Monoclinic Hf2ZrTiN4 from first principles

The starting structure is that of HfN (Fm-3m), with 1/4 of the Hf replaced by Ti and 1/4 of the Hf replaced by Zr in one ordered arrangement.

Method
The geometry is from PBEsol (GPAW, 850 eV cutoff) under symmetry constraints. Values from the machine-learned potential PET-OMat-S follow a separate relaxation.

Computing times, on virtual CPUs of a shared server
Method | k-points | One run
PBEsol (GPAW) | 7×12×7 | 5.7 min on 8 CPUs
PET-OMat-S | n/a | under 1 s on 1 CPU
One run is the wall time to compute the 8-atom cell from scratch, at fixed geometry with those k-points, plus any analysis of its bands, orbitals and charges, which differs between methods.

The density of states is a broadened average over interpolated bands, and can be 20% or more from the value at the Fermi level itself. The k-mesh alone can make changes of about 3% in the density of states, so its trend here is hardly resolved.

Structure
data_Hf2ZrTiN4
_symmetry_space_group_name_H-M 'P2/m'
_symmetry_Int_Tables_number 10
_cell_length_a 5.452
_cell_length_b 3.157
_cell_length_c 5.456
_cell_angle_alpha 90
_cell_angle_beta 109.55
_cell_angle_gamma 90
loop_
_atom_site_label
_atom_site_fract_x
_atom_site_fract_y
_atom_site_fract_z
N1 0.2487 0 0.7439
N2 0.2533 0.5 0.2567
Ti1 0.5 0 0.5
Zr1 0.5 0.5 0
Hf1 0 0 0
Hf2 0 0.5 0.5

Properties
Property | Method and value
Formation energy (eV/atom) | PBEsol gives −1.886, PET-OMat-S gives −1.785
Volume per atom (Å³) | PBEsol gives 11.06, PET-OMat-S gives 11.35
Bulk modulus (GPa) | PET-OMat-S gives 244
Density of states at E_F (states/eV per atom) | PBEsol gives 0.36

It has no band gap in PBEsol, and the states at the Fermi level are mainly Ti d and Hf d.

Stability
At 0 K, PET-OMat-S finds no imaginary vibration in a supercell of 16 atoms.